Cubic CuCo5Te8 from first principles

CuCo5Te8 was built from CuCo5S8 (F-43m) by replacing S by Te.

How was it computed?
The geometry is from PBEsol (GPAW, 800 eV cutoff) under symmetry constraints. Values from the machine-learned potential PET-OMat-S follow a separate relaxation.

Computing times, on virtual CPUs of a shared server
Method | k-points | One run
PBEsol (GPAW) | 5×5×5 | 2.4 min on 6 CPUs
rSCAN (VASP) | 5×5×5 | not given
PET-OMat-S | n/a | under 1 s on 1 CPU
One run is the wall time to compute the 14-atom cell from scratch, at fixed geometry with those k-points, plus any analysis of its bands, orbitals and charges, which differs between methods.

The density of states is a broadened average over interpolated bands, and can be 20% or more from the value at the Fermi level itself. The properties listed below are for a state with no moment on Co.

Where are the atoms?
The crystal is cubic (F-43m). Its primitive cell in POSCAR format:
CuCo5Te8
1.0
-3.6976 6.4044 0
-7.3952 0 0
-3.6976 2.1348 6.0382
Te Co Cu
8 5 1
Direct
0.8629 0.4112 0.8629
0.8629 0.8629 0.4112
0.8629 0.8629 0.8629
0.4112 0.8629 0.8629
0.3822 0.8534 0.3822
0.3822 0.3822 0.8534
0.3822 0.3822 0.3822
0.8534 0.3822 0.3822
0.6244 0.1267 0.6244
0.6244 0.6244 0.1267
0.6244 0.6244 0.6244
0.1267 0.6244 0.6244
0.25 0.25 0.25
0 0 0

What does the calculation predict?
Method | Formation energy (eV/atom) | Volume per atom (Å³) | Bulk modulus (GPa) | Density of states within 0.4 eV of E_F (states/eV per atom)
PBEsol | −0.206 | 20.43 | n/a | 0.49
PET-OMat-S | −0.151 | 21.55 | 73 | n/a

It has no band gap in PBEsol, and the states at the Fermi level are mainly Co d and Te p. Local-orbital vdW-DF-C09 in the program SIESTA disagrees on the formation energy, giving 0.009 eV/atom.

What is known of its stability?
At 0 K, PET-OMat-S finds no imaginary vibration at the zone centre.